Relaxed structures: Nb2W2S5Se3

In Nb2W2S5Se3, one S atom in 15 (site 1 of 5) was replaced by P, As or Bi. All runs used one cell of 36 atoms, in which the atoms and the lattice relaxed.

P substituting for S (site 1 of 5) in Nb2W2S5Se3 (P3m1), 1 in 15, relaxed in PBE+D3(BJ):
{"group": "P31m", "cell": {"a": 5.665, "c": 24.517}, "sites": [["Nb", "1a", 0, 0, 0.8681], ["Nb", "2b", "1/3", "2/3", 0.8685], ["Nb", "3c", 0, 0.6636, 0.1185], ["P", "1a", 0, 0, 0.0566], ["S", "1a", 0, 0, 0.5635], ["S", "1a", 0, 0, 0.6885], ["S", "2b", "1/3", "2/3", 0.0554], ["S", "2b", "1/3", "2/3", 0.5635], ["S", "2b", "1/3", "2/3", 0.6885], ["S", "3c", 0, 0.6662, 0.8051], ["S", "3c", 0, 0.6666, 0.4453], ["Se", "1a", 0, 0, 0.1905], ["Se", "2b", "1/3", "2/3", 0.1918], ["Se", "3c", 0, 0.6668, 0.3141], ["Se", "3c", 0, 0.6676, 0.9401], ["W", "1a", 0, 0, 0.3835], ["W", "2b", "1/3", "2/3", 0.3835], ["W", "3c", 0, 0.6667, 0.6259]]}

As substituting for S (site 1 of 5) in Nb2W2S5Se3 (P3m1), 1 in 15, relaxed in PBE+D3(BJ):
{"group": "P31m", "cell": {"a": 5.661, "c": 24.593}, "sites": [["As", "1a", 0, 0, 0.0494], ["Nb", "1a", 0, 0, 0.8672], ["Nb", "2b", "1/3", "2/3", 0.8677], ["Nb", "3c", 0, 0.6622, 0.12], ["S", "1a", 0, 0, 0.5636], ["S", "1a", 0, 0, 0.6883], ["S", "2b", "1/3", "2/3", 0.0568], ["S", "2b", "1/3", "2/3", 0.5636], ["S", "2b", "1/3", "2/3", 0.6883], ["S", "3c", 0, 0.666, 0.8044], ["S", "3c", 0, 0.6666, 0.4457], ["Se", "1a", 0, 0, 0.1906], ["Se", "2b", "1/3", "2/3", 0.1931], ["Se", "3c", 0, 0.6669, 0.3148], ["Se", "3c", 0, 0.6678, 0.9391], ["W", "1a", 0, 0, 0.3841], ["W", "2b", "1/3", "2/3", 0.384], ["W", "3c", 0, 0.6667, 0.6259]]}

Bi substituting for S (site 1 of 5) in Nb2W2S5Se3 (P3m1), 1 in 15, relaxed in PBE+D3(BJ):
{"group": "P31m", "cell": {"a": 5.633, "c": 25.061}, "sites": [["Bi", "1a", 0, 0, 0.0316], ["Nb", "1a", 0, 0, 0.8623], ["Nb", "2b", "1/3", "2/3", 0.8613], ["Nb", "3c", 0, 0.6649, 0.1297], ["S", "1a", 0, 0, 0.5628], ["S", "1a", 0, 0, 0.6856], ["S", "2b", "1/3", "2/3", 0.0653], ["S", "2b", "1/3", "2/3", 0.5628], ["S", "2b", "1/3", "2/3", 0.6857], ["S", "3c", 0, 0.6665, 0.4471], ["S", "3c", 0, 0.6675, 0.7994], ["Se", "1a", 0, 0, 0.1981], ["Se", "2b", "1/3", "2/3", 0.1995], ["Se", "3c", 0, 0.6637, 0.932], ["Se", "3c", 0, 0.667, 0.3182], ["W", "1a", 0, 0, 0.3863], ["W", "2b", "1/3", "2/3", 0.3862], ["W", "3c", 0, 0.6667, 0.6242]]}
